KAlSi (P63/mmc)

The starting structure is a calculated one from the Alexandria database (agm003034750).

Method
VASP relaxed the cell in r2SCAN, with PBE PAW potentials (Al, Si, K_sv), a 450 eV cutoff, Gaussian smearing of 0.02 eV. That geometry also served for the hybrid HSE06 (Quantum ESPRESSO).

Computing times, on virtual CPUs of a shared Intel Xeon server
Method | k-points | One run
r2SCAN (VASP) | 7×7×3 | not given
rSCAN (Quantum ESPRESSO) | 7×7×3 | 4.3 min on 2 CPUs
rMGGAC (VASP) | 7×7×3 | not given
M05-2X (VASP) | 4×4×1 | not given
HSE06 (Quantum ESPRESSO) | 4×4×1 | 4.3 min on 2 CPUs
One run is the wall time to compute the 6-atom cell from scratch, at fixed geometry with those k-points, plus any analysis of its bands, orbitals and charges, which differs between methods.

A mobility here is the drift mobility that phonons alone allow, with no impurities, defects or alloy disorder; a Hall mobility can be 0.6 to 2 times that. It is from the Boltzmann equation at the r2SCAN geometry, with bands fitted to a separate HSE06 run and spin–orbit coupling added. The phonons and couplings are PBEsol's, as the program for them takes no meta-GGA. The phonons are adjusted to match the speeds of sound and zone-centre vibrations of r2SCAN (VASP), and PBEsol's permittivity is lowered by a rule tuned to measured ones. In tests with r2SCAN the mobility was 0.7 to 1.2 times the highest measured one for the purest crystals (Si, Ge, GaAs and InP). Across 33 crystals this ratio was typically 1.3, as it was with PBEsol, and between 0.8 and 5 in four cases out of five. A change of under about 10% can be numerical. For holes, two kinds of valley lie so close in energy that HSE06's usual error could change the mobility greatly.

Structure
data_KAlSi
_symmetry_space_group_name_H-M 'P63/mmc'
_symmetry_Int_Tables_number 194
_cell_length_a 4.227
_cell_length_b 4.227
_cell_length_c 10.96
_cell_angle_alpha 90
_cell_angle_beta 90
_cell_angle_gamma 120
loop_
_atom_site_label
_atom_site_fract_x
_atom_site_fract_y
_atom_site_fract_z
Al1 0.3333 0.6667 0.25
Si1 0.6667 0.3333 0.25
K1 0 0 0

Properties
Property | Method and value
Band gap (eV) | r2SCAN gives 0.58, HSE06 gives 0.89
Formation energy (eV/atom) | r2SCAN gives −0.105
Volume per atom (Å³) | r2SCAN gives 28.27
Electron mobility at 300 K (mean over directions), in cm²/(V s) | r2SCAN gives 201

In r2SCAN the gap is indirect; the valence edge is mainly Si p and Al p; the conduction edge is mainly Al p and K d. M05-2X typically makes a semiconductor's gap 2.1 eV too wide. The hybrid M05-2X in the program VASP disagrees on the band gap, giving 2.53 eV. LDA in the program GPAW disagrees on the band gap, giving 0.32 eV.

Stability
At 0 K, r2SCAN finds no imaginary vibration at the zone centre.